Crystal record: CrMoO6 (Pm)

This crystal was built from WMoO6 (Pm; itself made from MoO3 by substitution) by replacing W by Cr.

How was it computed?
Structure relaxed by rVV10 in the program VASP. Also run on that structure: the hybrid HSE06 (our DFT code) and r2SCAN (our DFT code). Relaxed separately: LDA+U (our DFT code; an effective U of 3.7 eV on Cr d and 4 eV on Mo d (orthogonalised atomic orbitals)).

Computing times, on virtual CPUs of a shared Intel Xeon (Granite Rapids) server
Method | k-points | One run
rVV10 (VASP) | 10×10×5 | not given
LDA+U (our DFT code) | 10×10×5 | 80 s on 1 CPU
r2SCAN (our DFT code) | 10×10×5 | 3.5 min on 1 CPU
HSE06 (our DFT code) | 6×6×3 | 2.7 min on 2 CPUs
One run is the wall time to compute the 8-atom cell from scratch, at fixed geometry with those k-points, plus any analysis of its bands, orbitals and charges, which differs between methods.

The properties listed below are for a state with no moment on Cr. The geometry comes from the rVV10 functional, which tends to make lattice constants too large, by up to about 3%.

Where are the atoms?
data_CrMoO6
_symmetry_space_group_name_H-M 'Pm'
_symmetry_Int_Tables_number 6
_cell_length_a 4.04
_cell_length_b 3.583
_cell_length_c 7.015
_cell_angle_alpha 90
_cell_angle_beta 103.6
_cell_angle_gamma 90
loop_
_atom_site_label
_atom_site_fract_x
_atom_site_fract_y
_atom_site_fract_z
O1 0.9001 0.5 0.3178
O2 0.0749 0 0.6793
O3 0.4526 0 0.3813
O4 0.5581 0.5 0.6379
O5 0.2781 0.5 0.0459
O6 0.7231 0 0.9372
Mo1 0.3228 0.5 0.2935
Cr1 0.6903 0 0.707

Cr has 4 O at 1.59 to 1.90 Å; Mo has 4 O at 1.70 to 1.93 Å.

What does the calculation predict?
Property | Method and value
Band gap (eV) | rVV10 gives 1.13, HSE06 gives 2.35, LDA+U gives 1.23, r2SCAN gives 1.36
Formation energy (eV/atom) | rVV10 gives −1.877
Volume per atom (Å³) | rVV10 gives 12.33, LDA+U gives 11.35

In rVV10 the gap is indirect; the valence edge is mainly O p; the conduction edge is mainly Cr d. In our DFT code, rVV10 gives a band gap of 1.26 eV.